Relaxed structures: Sr2PtZn3Ga4

One point defect at a time was put into Sr2PtZn3Ga4: Ga vacancy (site 3 of 3); Sr vacancy. The perfect cell has 30 atoms. Its lattice was held, and the atoms relaxed.

A neutral Ga vacancy (site 3 of 3) in Sr2PtZn3Ga4 (P-4m2), 30-atom cell, relaxed in r2SCAN:
29
Lattice="-4.3422 -4.3422 0 -8.6844 4.3422 0 0 0 -10.6353" pbc="T T T"
Zn -6.513 -2.171 -10.616
Pt -8.626 0.04 -10.627
Pt -4.342 0 -10.597
Pt -0.058 -0.04 -10.627
Ga -10.855 0 -9.469
Ga -2.205 -0.055 -9.329
Ga -6.479 0.055 -9.329
Sr -4.34 -2.203 -8.07
Sr -8.686 -2.139 -8.07
Sr -8.684 2.171 -7.859
Zn -10.855 0 -6.784
Zn -6.491 -0.004 -6.732
Zn -2.194 0.004 -6.732
Ga -4.341 -4.221 -5.323
Ga -6.513 -2.171 -5.267
Ga -2.28 -2.176 -5.322
Ga -8.686 -0.122 -5.323
Ga -4.342 0 -5.278
Ga -6.404 2.176 -5.322
Zn -8.684 2.171 -4.146
Zn -4.34 -2.13 -3.778
Zn -4.344 2.13 -3.778
Sr -10.855 0 -2.636
Sr -6.574 -0.004 -2.599
Sr -2.11 0.004 -2.599
Ga -4.122 -2.186 -1.159
Ga -4.562 2.186 -1.159
Zn -10.177 2.15 -0.143
Zn -7.192 2.193 -0.143

A neutral Ga vacancy (site 3 of 3) in Sr2PtZn3Ga4 (P-4m2), 30-atom cell, relaxed in PBEsol:
29
Lattice="-4.2999 -4.2999 0 -8.5997 4.2998 0 0 0 -10.5864" pbc="T T T"
Zn -6.45 -2.15 -10.579
Pt -8.534 0.028 -10.58
Pt -4.3 0 -10.552
Pt -0.066 -0.028 -10.58
Ga -10.75 0 -9.408
Ga -2.188 -0.07 -9.265
Ga -6.412 0.07 -9.265
Sr -4.304 -2.186 -8.028
Sr -8.596 -2.114 -8.028
Sr -8.6 2.15 -7.848
Zn -10.75 0 -6.763
Zn -6.43 -0.001 -6.709
Zn -2.169 0.001 -6.709
Ga -4.297 -4.215 -5.295
Ga -2.222 -2.155 -5.293
Ga -8.603 -0.084 -5.295
Ga -4.3 0 -5.257
Ga -6.378 2.155 -5.293
Ga -6.45 -2.15 -5.25
Zn -8.6 2.15 -4.004
Zn -4.291 -2.118 -3.764
Zn -4.309 2.118 -3.764
Sr -10.75 0 -2.621
Sr -6.503 -0.017 -2.588
Sr -2.097 0.017 -2.588
Ga -4.067 -2.159 -1.179
Ga -4.533 2.159 -1.179
Zn -10.084 2.125 -0.177
Zn -7.115 2.175 -0.177

A neutral Sr vacancy in Sr2PtZn3Ga4 (P-4m2), 30-atom cell, relaxed in r2SCAN:
29
Lattice="-4.3422 -4.3422 0 -8.6844 4.3422 0 0 0 -10.6353" pbc="T T T"
Pt -4.342 0 -10.585
Zn -6.684 2.128 -10.608
Zn -10.685 2.214 -10.608
Ga -10.855 0 -9.368
Ga -6.54 -0.014 -9.297
Ga -2.144 0.014 -9.297
Sr -4.33 -2.174 -8.027
Sr -4.354 2.174 -8.027
Zn -10.855 0 -6.835
Zn -6.547 0.027 -6.74
Zn -2.138 -0.027 -6.74
Ga -12.993 0.006 -5.351
Ga -8.718 -0.006 -5.351
Ga -10.855 2.14 -5.361
Ga -6.514 2.202 -5.361
Ga -6.513 -2.171 -5.295
Ga -4.342 0 -5.295
Zn -8.684 2.171 -3.968
Zn -8.701 -2.16 -3.854
Zn -4.326 -2.183 -3.854
Sr -10.855 0 -2.626
Sr -6.497 -0.023 -2.606
Sr -2.187 0.023 -2.606
Ga -8.684 2.171 -1.461
Ga -4.284 -2.219 -1.198
Ga -8.742 -2.123 -1.198
Zn -6.513 -2.171 -0.001
Pt -8.677 0.116 -0.001
Pt -8.691 4.226 -0.001

A neutral Sr vacancy in Sr2PtZn3Ga4 (P-4m2), 30-atom cell, relaxed in PBEsol:
29
Lattice="-4.2999 -4.2999 0 -8.5997 4.2998 0 0 0 -10.5864" pbc="T T T"
Zn -6.45 -2.15 -10.584
Zn -6.621 2.11 -10.564
Zn -10.578 2.19 -10.564
Pt -4.3 0 -10.532
Ga -10.75 0 -9.305
Ga -6.482 -0.009 -9.229
Ga -2.118 0.009 -9.229
Sr -4.291 -2.152 -7.994
Sr -4.309 2.152 -7.994
Zn -10.75 0 -6.804
Zn -6.477 0.021 -6.711
Zn -2.123 -0.021 -6.711
Ga -6.45 -2.15 -5.267
Ga -12.87 0.019 -5.323
Ga -8.629 -0.019 -5.323
Ga -4.3 0 -5.268
Ga -10.763 2.123 -5.334
Ga -6.437 2.177 -5.334
Zn -8.6 2.15 -3.963
Zn -4.288 -2.158 -3.818
Zn -8.612 -2.142 -3.818
Sr -10.75 0 -2.624
Sr -6.433 -0.023 -2.592
Sr -2.167 0.023 -2.592
Ga -8.6 2.15 -1.493
Ga -4.239 -2.196 -1.213
Ga -8.661 -2.104 -1.213
Pt -8.591 0.119 -0.008
Pt -8.608 4.181 -0.008

A neutral Sr vacancy in Sr2PtZn3Ga4 (P-4m2), 30-atom cell, relaxed in r2SCAN+SOC:
29
Lattice="-4.3353 -4.3353 0 -8.6706 4.3353 0 0 0 -10.6486" pbc="T T T"
Zn -6.503 -2.168 -10.646
Pt -4.335 0 -10.597
Zn -6.676 2.123 -10.619
Zn -10.665 2.212 -10.619
Ga -10.838 0 -9.379
Ga -6.53 -0.012 -9.303
Ga -2.141 0.012 -9.303
Sr -4.323 -2.172 -8.037
Sr -4.348 2.172 -8.037
Zn -10.838 0 -6.845
Zn -6.537 0.028 -6.748
Zn -2.133 -0.028 -6.748
Ga -12.971 0.005 -5.356
Ga -8.705 -0.005 -5.356
Ga -10.836 2.136 -5.368
Ga -6.505 2.199 -5.368
Ga -6.503 -2.168 -5.303
Ga -4.335 0 -5.303
Zn -8.671 2.168 -3.971
Zn -8.687 -2.156 -3.862
Zn -4.318 -2.179 -3.862
Sr -10.838 0 -2.629
Sr -6.486 -0.023 -2.611
Sr -2.184 0.023 -2.611
Ga -8.671 2.168 -1.467
Ga -4.278 -2.213 -1.202
Ga -8.728 -2.122 -1.202
Pt -8.661 0.114 -0.002
Pt -8.68 4.221 -0.002
